Relaxed structures: GeSe2

In GeSe2, a fraction x of the Ge atoms was replaced by Sn. Every composition used one cell of 12 atoms with 4 of these sites, and the atoms and the lattice relaxed.

GeSe2 (Fdd2), relaxed in PBEsol (our DFT code):
{"group": "Fdd2", "cell": {"a": 8.195, "b": 8.202, "c": 9.59}, "sites": [["Ge", "8a", 0, 0, 0.25], ["Se", "16b", 0.0002, 0.25, 0.125]]}

GeSe2 (Fdd2), relaxed in WC (SIESTA):
{"group": "Fdd2", "cell": {"a": 8.211, "b": 8.218, "c": 9.84}, "sites": [["Ge", "8a", 0, 0, 0.25], ["Se", "16b", 0.0031, 0.253, 0.125]]}

SnGe3Se8 (C2), relaxed in WC (SIESTA):
{"group": "C2", "cell": {"a": 8.257, "b": 10.038, "c": 8.272, "beta": 90.04}, "sites": [["Ge", "2a", 0, 0.505, 0], ["Ge", "4c", 0.2429, 0.2501, 0.2437], ["Se", "4c", 0.0036, 0.6291, 0.7493], ["Se", "4c", 0.0038, 0.1231, 0.7722], ["Se", "4c", 0.2299, 0.3647, 0.4992], ["Se", "4c", 0.2475, 0.8827, 0], ["Sn", "2b", 0, 0.9956, 0.5]]}

SnGeSe4 (C2), relaxed in PBEsol (our DFT code):
{"group": "C2", "cell": {"a": 8.266, "b": 10.058, "c": 5.848, "beta": 134.95}, "sites": [["Ge", "2a", 0, 0.0001, 0], ["Se", "4c", 0.2265, 0.1223, 0.4881], ["Se", "4c", 0.2385, 0.3776, 0.9656], ["Sn", "2b", 0, 0.75, 0.5]]}

SnGeSe4 (C2), relaxed in r2SCAN (our DFT code):
{"group": "C2", "cell": {"a": 8.561, "b": 9.948, "c": 6.054, "beta": 134.99}, "sites": [["Ge", "2a", 0, 0, 0], ["Se", "4c", 0.2286, 0.1218, 0.4741], ["Se", "4c", 0.2454, 0.8782, 0.0167], ["Sn", "2b", 0, 0.75, 0.5]]}

SnGeSe4 (C2), relaxed in WC (SIESTA):
{"group": "C2", "cell": {"a": 8.266, "b": 10.282, "c": 5.849, "beta": 134.95}, "sites": [["Ge", "2a", 0, 0, 0], ["Se", "4c", 0.2264, 0.1228, 0.4944], ["Se", "4c", 0.2322, 0.3772, 0.9592], ["Sn", "2b", 0, 0.75, 0.5]]}

Sn3GeSe8 (C2), relaxed in r2SCAN (our DFT code):
{"group": "C2", "cell": {"a": 8.615, "b": 10.178, "c": 8.627, "beta": 90.0}, "sites": [["Ge", "2b", 0, 0.5046, 0.5], ["Se", "4c", 0.0029, 0.6258, 0.2657], ["Se", "4c", 0.0079, 0.1206, 0.7445], ["Se", "4c", 0.236, 0.3856, 0.5074], ["Se", "4c", 0.2466, 0.3676, 0.9973], ["Sn", "2a", 0, 0.996, 0], ["Sn", "4c", 0.2445, 0.2501, 0.258]]}

Sn3GeSe8 (C2), relaxed in WC (SIESTA):
{"group": "C2", "cell": {"a": 8.255, "b": 10.585, "c": 8.27, "beta": 90.02}, "sites": [["Ge", "2b", 0, 0.4954, 0.5], ["Se", "4c", 0.0163, 0.3736, 0.7461], ["Se", "4c", 0.0207, 0.8789, 0.2675], ["Se", "4c", 0.2351, 0.6331, 0.0172], ["Se", "4c", 0.2484, 0.6148, 0.4811], ["Sn", "2a", 0, 0.0041, 0], ["Sn", "4c", 0.2446, 0.7498, 0.7429]]}

SnSe2 (Fdd2), relaxed in WC (SIESTA):
{"group": "Fdd2", "cell": {"a": 8.229, "b": 8.249, "c": 10.896}, "sites": [["Se", "16b", 0.0165, 0.266, 0.125], ["Sn", "8a", 0, 0, 0.2499]]}
